Relaxed structures: MoAlSi

In MoAlSi, one Al atom in 9 was replaced by Zn, In or Sn. All runs used one cell of 27 atoms, in which the atoms and the lattice relaxed.

MoAlSi (P3212), relaxed in PBEsol (VASP):
{"group": "P3_212", "cell": {"a": 4.717, "c": 6.574}, "sites": [["Al", "3b", 0.334, 0.167, 0.5], ["Mo", "3b", 0.0116, 0.5058, 0.5], ["Si", "3b", 0.1618, 0.3236, "5/6"]]}

Zn substituting for Al in MoAlSi (P3212), 1 in 9, relaxed in PBEsol (VASP):
27
Lattice="4.7226 -0.0066 6.5652 -2.3556 4.0799 6.5569 -2.3556 -4.0932 6.5652" pbc="T T T"
Mo -1.107 -0.643 3.281
Si -0.001 -1.42 5.469
Al 2.36 -0.023 5.469
Mo 0 1.298 5.463
Mo 1.122 -0.658 7.646
Al -1.191 -2.045 7.659
Si -1.227 0.698 7.652
Si 3.496 0.696 7.659
Al 1.174 2.043 7.651
Mo -1.227 3.425 7.656
Si -1.108 -3.377 9.846
Al -3.524 -2.043 9.841
Zn 1.229 -2.028 9.846
Mo -1.135 -0.655 9.84
Si -3.506 0.71 9.843
Si 1.232 0.675 9.841
Al -1.16 2.036 9.843
Mo 2.362 -2.806 12.047
Si 0.017 -1.43 12.011
Al -2.351 -0.025 12.034
Al 2.363 -0.033 12.027
Mo 0.006 1.289 12.033
Si 2.362 2.655 12.033
Mo 1.135 -0.666 14.217
Si -1.215 0.703 14.239
Al 1.168 2.036 14.222
Mo -1.12 -0.682 16.41

In substituting for Al in MoAlSi (P3212), 1 in 9, relaxed in PBEsol (VASP):
27
Lattice="4.7482 -0.0053 6.6053 -2.3738 4.1115 6.6017 -2.3695 -4.1147 6.6053" pbc="T T T"
Mo -1.108 -0.642 3.302
Si 1.164 0.67 3.302
Si 0.001 -1.418 5.503
Al 2.388 0.003 5.483
Mo 0 1.322 5.509
Mo 1.142 -0.626 7.647
Al -1.172 -2.051 7.727
Si -1.233 0.705 7.701
Si 3.522 0.701 7.706
Al 1.181 2.043 7.712
Mo -1.227 3.448 7.697
Al -3.553 -2.054 9.908
In 1.208 -2.051 9.907
Mo -1.18 -0.64 9.907
Si -3.48 0.688 9.911
Si 1.232 0.746 9.9
Al -1.179 2.053 9.903
Al -2.382 -0.005 12.099
Al 2.376 -0.007 12.106
Mo 0.006 1.324 12.104
Si 2.37 2.683 12.11
Mo 2.409 -2.821 12.167
Si -0.047 -1.375 12.161
Mo 1.156 -0.668 14.313
Si -1.207 0.635 14.255
Al 1.188 2.05 14.31
Mo -1.137 -0.713 16.509

Sn substituting for Al in MoAlSi (P3212), 1 in 9, relaxed in PBEsol (VASP):
27
Lattice="4.7466 -0.0062 6.6121 -2.372 4.1084 6.6073 -2.3679 -4.1138 6.6121" pbc="T T T"
Mo -1.141 -0.661 3.305
Si 1.141 0.656 3.305
Al -1.187 2.053 3.305
Si 0.003 -1.405 5.513
Al 2.376 0.005 5.501
Mo 0.005 1.335 5.514
Al -1.173 -2.063 7.721
Mo 1.154 -0.64 7.68
Si -1.216 0.701 7.71
Si 3.534 0.695 7.71
Al 1.187 2.03 7.729
Mo -1.211 3.442 7.704
Sn 1.184 -2.065 9.917
Mo -1.168 -0.653 9.913
Si -3.46 0.675 9.909
Si 1.231 0.765 9.921
Al -1.186 2.05 9.912
Al -2.386 0.004 12.101
Al 2.381 0.013 12.128
Mo 0.006 1.329 12.114
Si 2.376 2.695 12.12
Mo 2.404 -2.804 12.155
Si -0.059 -1.368 12.191
Mo 1.163 -0.674 14.328
Si -1.205 0.617 14.251
Al 1.211 2.041 14.314
Mo -1.141 -0.701 16.528
